Relaxed structures: Li4Ag2ZnGe

In Li4Ag2ZnGe, every Ge atom was replaced by Si, Ga or Sn. Each began in the structure of Li4Ag2ZnGe, and the atoms and the lattice relaxed within its symmetry.

Li4Ag2ZnSn (R3m), held on the lattice of Li4Ag2ZnGe, relaxed in PBEsol (VASP):
{"group": "R3m", "cell": {"a": 4.374, "c": 21.408}, "sites": [["Ag", "3a", 0, 0, 0.3713], ["Ag", "3a", 0, 0, 0.8789], ["Li", "3a", 0, 0, 0.1199], ["Li", "3a", 0, 0, 0.248], ["Li", "3a", 0, 0, 0.6294], ["Li", "3a", 0, 0, 0.7524], ["Sn", "3a", 0, 0, 0.5001], ["Zn", "3a", 0, 0, 0.9998]]}
